Relaxed structures: Ag5Te2Se

Biaxial strain was applied to Ag5Te2Se in the (001) plane. Positive strain is tensile. Indices refer to the conventional cell of the ordered crystal (C2/c). The atoms and the rest of the lattice relaxed, so that the only stress is the imposed one.

Ag5Te2Se (C2/c), relaxed in PBEsol (VASP):
{"group": "C2/c", "cell": {"a": 4.576, "b": 13.355, "c": 12.916, "beta": 92.2}, "sites": [["Ag", "4e", 0, 0.0341, 0.75], ["Ag", "8f", 0.1382, 0.3217, 0.0714], ["Ag", "8f", 0.2453, 0.0357, 0.4527], ["Se", "4e", 0, 0.3787, 0.25], ["Te", "8f", 0.2427, 0.3774, 0.8741]]}

Ag5Te2Se (C2/c), -2.4% biaxial strain in the (001) plane, relaxed in r2SCAN (VASP):
{"group": "C2/c", "cell": {"a": 4.525, "b": 13.363, "c": 13.43, "beta": 91.35}, "sites": [["Ag", "4e", 0, 0.0303, 0.75], ["Ag", "8f", 0.1373, 0.3249, 0.0722], ["Ag", "8f", 0.2446, 0.0367, 0.4529], ["Se", "4e", 0, 0.3761, 0.25], ["Te", "8f", 0.2429, 0.375, 0.8773]]}

Ag5Te2Se (C2/c), -2.4% biaxial strain in the (001) plane, relaxed in PBEsol (VASP):
{"group": "C2/c", "cell": {"a": 4.466, "b": 13.034, "c": 13.147, "beta": 92.69}, "sites": [["Ag", "4e", 0, 0.0316, 0.75], ["Ag", "8f", 0.1445, 0.3251, 0.0702], ["Ag", "8f", 0.2407, 0.0385, 0.4529], ["Se", "4e", 0, 0.3721, 0.25], ["Te", "8f", 0.2331, 0.375, 0.8716]]}

Ag5Te2Se (C2/c), -1.2% biaxial strain in the (001) plane, relaxed in r2SCAN (VASP):
{"group": "C2/c", "cell": {"a": 4.58, "b": 13.528, "c": 13.319, "beta": 91.02}, "sites": [["Ag", "4e", 0, 0.0325, 0.75], ["Ag", "8f", 0.1363, 0.323, 0.0728], ["Ag", "8f", 0.2468, 0.0353, 0.4526], ["Se", "4e", 0, 0.3785, 0.25], ["Te", "8f", 0.2476, 0.3765, 0.8785]]}

Ag5Te2Se (C2/c), -1.2% biaxial strain in the (001) plane, relaxed in PBEsol (VASP):
{"group": "C2/c", "cell": {"a": 4.52, "b": 13.194, "c": 13.034, "beta": 92.42}, "sites": [["Ag", "4e", 0, 0.0326, 0.75], ["Ag", "8f", 0.1398, 0.3234, 0.0707], ["Ag", "8f", 0.2431, 0.0368, 0.4526], ["Se", "4e", 0, 0.3757, 0.25], ["Te", "8f", 0.2381, 0.3761, 0.8729]]}

Ag5Te2Se (C2/c), +1.2% biaxial strain in the (001) plane, relaxed in r2SCAN (VASP):
{"group": "C2/c", "cell": {"a": 4.693, "b": 13.856, "c": 13.103, "beta": 90.39}, "sites": [["Ag", "4e", 0, 0.038, 0.75], ["Ag", "8f", 0.1395, 0.3176, 0.0747], ["Ag", "8f", 0.25, 0.0322, 0.4517], ["Se", "4e", 0, 0.3817, 0.25], ["Te", "8f", 0.2459, 0.1194, 0.1189]]}

Ag5Te2Se (C2/c), +1.2% biaxial strain in the (001) plane, relaxed in PBEsol (VASP):
{"group": "C2/c", "cell": {"a": 4.631, "b": 13.514, "c": 12.801, "beta": 92.03}, "sites": [["Ag", "4e", 0, 0.0358, 0.75], ["Ag", "8f", 0.1378, 0.3198, 0.0722], ["Ag", "8f", 0.247, 0.0346, 0.4527], ["Se", "4e", 0, 0.3811, 0.25], ["Te", "8f", 0.2464, 0.3789, 0.8751]]}

Ag5Te2Se (C2/c), +2.4% biaxial strain in the (001) plane, relaxed in r2SCAN (VASP):
{"group": "C2/c", "cell": {"a": 4.75, "b": 14.021, "c": 13.035, "beta": 90.58}, "sites": [["Ag", "4e", 0, 0.0406, 0.75], ["Ag", "8f", 0.1452, 0.313, 0.423], ["Ag", "8f", 0.2485, 0.4715, 0.9494], ["Se", "4e", 0, 0.383, 0.25], ["Te", "8f", 0.2426, 0.1162, 0.3837]]}

Ag5Te2Se (C2/c), +2.4% biaxial strain in the (001) plane, relaxed in PBEsol (VASP):
{"group": "C2/c", "cell": {"a": 4.686, "b": 13.675, "c": 12.686, "beta": 91.87}, "sites": [["Ag", "4e", 0, 0.0374, 0.75], ["Ag", "8f", 0.1387, 0.3175, 0.0733], ["Ag", "8f", 0.2484, 0.0336, 0.4528], ["Se", "4e", 0, 0.3833, 0.25], ["Te", "8f", 0.2493, 0.3806, 0.8763]]}

Ag5Te2Se (C2/c), +2.4% biaxial strain in the (001) plane, other dimensions held, relaxed in r2SCAN (VASP):
{"group": "C2/c", "cell": {"a": 4.748, "b": 14.021, "c": 13.209, "beta": 90.77}, "sites": [["Ag", "4e", 0, 0.0398, 0.75], ["Ag", "8f", 0.1469, 0.3147, 0.0774], ["Ag", "8f", 0.2499, 0.0284, 0.4496], ["Se", "4e", 0, 0.3819, 0.25], ["Te", "8f", 0.2465, 0.1168, 0.1146]]}

Ag5Te2Se (C2/c), +2.4% biaxial strain in the (001) plane, other dimensions held, relaxed in PBEsol (VASP):
{"group": "C2/c", "cell": {"a": 4.686, "b": 13.675, "c": 12.917, "beta": 92.26}, "sites": [["Ag", "4e", 0, 0.0349, 0.75], ["Ag", "8f", 0.1416, 0.3185, 0.0747], ["Ag", "8f", 0.2478, 0.0322, 0.452], ["Se", "4e", 0, 0.3833, 0.25], ["Te", "8f", 0.2481, 0.3806, 0.8794]]}
